Relaxed structures: Ge4Si

One point defect at a time was put into Ge4Si: Ge vacancy (site 1 of 5); Ge vacancy (site 2 of 5). The perfect cell has 50 atoms. Its lattice was held, and the atoms relaxed.

A neutral Ge vacancy (site 1 of 5) in Ge4Si (I-4m2), 50-atom cell, relaxed in r2SCAN:
{"group": "I-4", "cell": {"a": 8.899, "c": 28.045}, "sites": [["Ge", "2b", 0, 0, 0.5], ["Ge", "4e", 0, 0, 0.1039], ["Ge", "4f", 0, 0.5, 0.1525], ["Ge", "4f", 0, 0.5, 0.5508], ["Ge", "8g", 0.0961, 0.7945, 0.8445], ["Ge", "8g", 0.0992, 0.8011, 0.0516], ["Ge", "8g", 0.0994, 0.793, 0.6553], ["Ge", "8g", 0.0995, 0.3012, 0.6025], ["Ge", "8g", 0.1, 0.8012, 0.4483], ["Ge", "8g", 0.1001, 0.3001, 0.0003], ["Ge", "8g", 0.1009, 0.8006, 0.2498], ["Ge", "8g", 0.1027, 0.2986, 0.3975], ["Si", "4e", 0, 0, 0.2991], ["Si", "8g", 0.0934, 0.3137, 0.7916], ["Si", "8g", 0.1006, 0.3006, 0.201]]}

A neutral Ge vacancy (site 1 of 5) in Ge4Si (I-4m2), 50-atom cell, relaxed in PBEsol:
{"group": "I-4", "cell": {"a": 8.9, "c": 27.999}, "sites": [["Ge", "2b", 0, 0, 0.5], ["Ge", "4e", 0, 0, 0.1058], ["Ge", "4f", 0, 0.5, 0.1527], ["Ge", "4f", 0, 0.5, 0.5511], ["Ge", "8g", 0.0928, 0.7911, 0.8424], ["Ge", "8g", 0.0982, 0.8019, 0.0522], ["Ge", "8g", 0.0994, 0.3016, 0.6035], ["Ge", "8g", 0.0995, 0.8015, 0.4477], ["Ge", "8g", 0.0997, 0.7884, 0.6572], ["Ge", "8g", 0.1003, 0.2998, 0.0004], ["Ge", "8g", 0.1046, 0.8017, 0.2495], ["Ge", "8g", 0.1048, 0.2971, 0.3965], ["Si", "4e", 0, 0, 0.2988], ["Si", "8g", 0.0852, 0.3307, 0.7855], ["Si", "8g", 0.0995, 0.2994, 0.2012]]}

A neutral Ge vacancy (site 2 of 5) in Ge4Si (I-4m2), 50-atom cell, relaxed in r2SCAN:
49
Lattice="7.9598 -3.9799 0 3.9799 7.9598 0 -1.9899 5.9698 14.0225" pbc="T T T"
Ge 1.981 0.025 1.395
Ge 5.97 0 1.427
Ge 1.999 3.955 1.395
Ge 5.97 3.977 1.407
Ge 9.95 3.983 1.407
Ge 3.978 3.979 2.846
Ge 7.96 3.98 2.846
Ge 3.982 7.961 2.846
Ge 3.979 -0.003 2.859
Ge 7.96 0.003 2.859
Ge 0.004 1.99 4.299
Ge 3.975 1.99 4.299
Ge 7.96 2.009 4.311
Ge 3.98 5.97 4.285
Ge 7.96 5.951 4.311
Si 1.99 1.99 5.679
Si 5.948 2.021 5.688
Si 9.972 5.939 5.688
Si 1.999 5.977 5.675
Si 5.96 5.963 5.675
Ge 5.97 0 7.013
Ge 1.999 3.99 7.057
Ge 5.901 4.025 7.124
Ge 2.058 7.915 7.124
Ge 5.961 7.95 7.057
Si -0.013 3.987 8.379
Si 7.96 3.98 8.407
Si 7.973 7.953 8.379
Si 3.886 4.089 8.571
Si 4.074 7.851 8.571
Ge 3.963 1.992 9.753
Ge 0.039 5.958 9.765
Ge 7.921 5.982 9.765
Ge 3.997 9.947 9.753
Ge 2.247 5.854 10.901
Ge 5.713 6.085 10.901
Ge 5.97 1.998 11.178
Ge 1.99 9.942 11.178
Ge 5.97 9.95 11.225
Ge 5.914 4.081 12.467
Ge 2.046 7.859 12.467
Ge 2.006 4.029 12.56
Ge 5.954 7.911 12.56
Ge 1.99 11.94 12.6
Ge 0 7.96 13.907
Ge 3.987 3.989 13.999
Ge 7.951 7.946 14.01
Ge 3.972 7.95 13.999
Ge 3.989 11.953 14.01

A neutral Ge vacancy (site 2 of 5) in Ge4Si (I-4m2), 50-atom cell, relaxed in PBEsol:
49
Lattice="7.9603 -3.9801 0 3.9801 7.9603 0 -1.9901 5.9702 13.9997" pbc="T T T"
Ge 1.98 0.02 1.4
Ge 5.97 0 1.416
Ge 2 3.961 1.4
Ge 5.984 3.989 1.4
Ge 9.937 3.972 1.4
Ge 3.984 3.982 2.846
Ge 3.976 7.959 2.846
Ge 3.98 0 2.854
Ge 7.96 0 2.854
Ge 7.96 3.98 2.855
Ge 0.013 1.996 4.308
Ge 3.967 1.985 4.308
Ge 7.958 1.996 4.311
Ge 3.98 5.97 4.294
Ge 7.962 5.964 4.311
Si 1.99 1.99 5.714
Si 5.949 2.011 5.681
Si 9.971 5.949 5.681
Si 1.994 5.972 5.678
Si 5.966 5.969 5.678
Ge 5.97 0 7.023
Ge 2.048 4.005 7.095
Ge 5.91 4.008 7.095
Ge 2.05 7.933 7.095
Ge 5.913 7.936 7.095
Si 0.007 3.982 8.383
Si 7.96 3.98 8.379
Si 7.954 7.959 8.383
Si 3.981 4.202 8.611
Si 3.979 7.738 8.611
Ge 3.99 2.034 9.717
Ge 3.97 9.907 9.717
Ge 0.101 5.969 9.765
Ge 7.859 5.972 9.765
Ge 2.43 5.966 10.793
Ge 5.53 5.975 10.793
Ge 6.001 2.005 11.163
Ge 1.959 9.936 11.163
Ge 5.97 9.95 11.176
Ge 2.032 4.08 12.472
Ge 5.935 4.084 12.466
Ge 2.026 7.856 12.466
Ge 5.928 7.86 12.472
Ge 1.99 11.94 12.576
Ge 0 7.96 13.908
Ge 3.982 3.982 13.964
Ge 7.926 7.935 13.959
Ge 3.978 7.958 13.964
Ge 4.015 11.966 13.959
